Relaxed structures: TaMoCo3Ni3

In TaMoCo3Ni3, every Mo atom was replaced by Nb or W. Each began in the structure of TaMoCo3Ni3, and the atoms and the lattice relaxed within its symmetry.

TaMoCo3Ni3 (Amm2), relaxed in HSE06:
{"group": "Amm2", "cell": {"a": 4.112, "b": 5.084, "c": 8.729}, "sites": [["Co", "2b", 0.5, 0, 0.1615], ["Co", "4d", 0, 0.2357, 0.0828], ["Mo", "2a", 0, 0, 0.3327], ["Ni", "2a", 0, 0, 0.8386], ["Ni", "4e", 0.5, 0.2489, 0.9177], ["Ta", "2b", 0.5, 0, 0.6663]]}

TaNbCo3Ni3 (Amm2), spin-polarized, relaxed in PBEsol:
{"group": "Amm2", "cell": {"a": 4.129, "b": 5.12, "c": 8.844}, "sites": [["Co", "2b", 0.5, 0, 0.1592], ["Co", "4d", 0, 0.2379, 0.0809], ["Nb", "2a", 0, 0, 0.3325], ["Ni", "2a", 0, 0, 0.8399], ["Ni", "4e", 0.5, 0.2401, 0.9203], ["Ta", "2b", 0.5, 0, 0.6659]]}

TaWCo3Ni3 (Amm2), relaxed in PBEsol:
{"group": "Amm2", "cell": {"a": 4.107, "b": 5.097, "c": 8.768}, "sites": [["Co", "2b", 0.5, 0, 0.1629], ["Co", "4d", 0, 0.238, 0.0812], ["Ni", "2a", 0, 0, 0.8392], ["Ni", "4e", 0.5, 0.2452, 0.9186], ["Ta", "2b", 0.5, 0, 0.6657], ["W", "2a", 0, 0, 0.3326]]}

TaWCo3Ni3 (Amm2), relaxed in HSE06:
{"group": "Amm2", "cell": {"a": 4.113, "b": 5.089, "c": 8.737}, "sites": [["Co", "2b", 0.5, 0, 0.1613], ["Co", "4d", 0, 0.2365, 0.0829], ["Ni", "2a", 0, 0, 0.8381], ["Ni", "4e", 0.5, 0.2478, 0.9177], ["Ta", "2b", 0.5, 0, 0.6657], ["W", "2a", 0, 0, 0.3337]]}
